Relaxed structures: Ba2SnTiO6

In Ba2SnTiO6, one Sn atom in 4 was replaced by In, Hf or Ta. All runs used one cell of 40 atoms, in which the atoms and the lattice relaxed.

In substituting for Sn in Ba2SnTiO6 (Fm-3m), 1 in 4, spin-polarized, relaxed in r2SCAN (VASP):
{"group": "Pm-3m", "cell": {"a": 8.164}, "sites": [["Ba", "8g", 0.2512, 0.2512, 0.2512], ["In", "1b", 0.5, 0.5, 0.5], ["O", "6e", 0, 0, 0.2437], ["O", "6f", 0.2357, 0.5, 0.5], ["O", "12h", 0, 0.2542, 0.5], ["Sn", "3d", 0, 0, 0.5], ["Ti", "1a", 0, 0, 0], ["Ti", "3c", 0, 0.5, 0.5]]}

In substituting for Sn in Ba2SnTiO6 (Fm-3m), 1 in 4, spin-polarized, relaxed in PBE (GPAW):
{"group": "Pm-3m", "cell": {"a": 8.234}, "sites": [["Ba", "8g", 0.2511, 0.2511, 0.2511], ["In", "1b", 0.5, 0.5, 0.5], ["O", "6e", 0, 0, 0.2434], ["O", "6f", 0.2354, 0.5, 0.5], ["O", "12h", 0, 0.2541, 0.5], ["Sn", "3d", 0, 0, 0.5], ["Ti", "1a", 0, 0, 0], ["Ti", "3c", 0, 0.5, 0.5]]}

Hf substituting for Sn in Ba2SnTiO6 (Fm-3m), 1 in 4, relaxed in r2SCAN (VASP):
{"group": "Pm-3m", "cell": {"a": 8.138}, "sites": [["Ba", "8g", 0.2496, 0.2496, 0.2496], ["Hf", "1b", 0.5, 0.5, 0.5], ["O", "6e", 0, 0, 0.244], ["O", "6f", 0.2442, 0.5, 0.5], ["O", "12h", 0, 0.2558, 0.5], ["Sn", "3d", 0, 0, 0.5], ["Ti", "1a", 0, 0, 0], ["Ti", "3c", 0, 0.5, 0.5]]}

Hf substituting for Sn in Ba2SnTiO6 (Fm-3m), 1 in 4, relaxed in PBE (GPAW):
{"group": "Pm-3m", "cell": {"a": 8.211}, "sites": [["Ba", "8g", 0.2495, 0.2495, 0.2495], ["Hf", "1b", 0.5, 0.5, 0.5], ["O", "6e", 0, 0, 0.2439], ["O", "6f", 0.2434, 0.5, 0.5], ["O", "12h", 0, 0.2558, 0.5], ["Sn", "3d", 0, 0, 0.5], ["Ti", "1a", 0, 0, 0], ["Ti", "3c", 0, 0.5, 0.5]]}

Ta substituting for Sn in Ba2SnTiO6 (Fm-3m), 1 in 4, spin-polarized, relaxed in r2SCAN (VASP):
{"group": "Pm-3m", "cell": {"a": 8.13}, "sites": [["Ba", "8g", 0.2493, 0.2493, 0.2493], ["O", "6e", 0, 0, 0.2439], ["O", "6f", 0.2519, 0.5, 0.5], ["O", "12h", 0, 0.2555, 0.5], ["Sn", "3d", 0, 0, 0.5], ["Ta", "1b", 0.5, 0.5, 0.5], ["Ti", "1a", 0, 0, 0], ["Ti", "3c", 0, 0.5, 0.5]]}

Ta substituting for Sn in Ba2SnTiO6 (Fm-3m), 1 in 4, spin-polarized, relaxed in PBE (GPAW):
{"group": "Pm-3m", "cell": {"a": 8.203}, "sites": [["Ba", "8g", 0.2492, 0.2492, 0.2492], ["O", "6e", 0, 0, 0.2438], ["O", "6f", 0.2524, 0.5, 0.5], ["O", "12h", 0, 0.2563, 0.5], ["Sn", "3d", 0, 0, 0.5], ["Ta", "1b", 0.5, 0.5, 0.5], ["Ti", "1a", 0, 0, 0], ["Ti", "3c", 0, 0.5, 0.5]]}
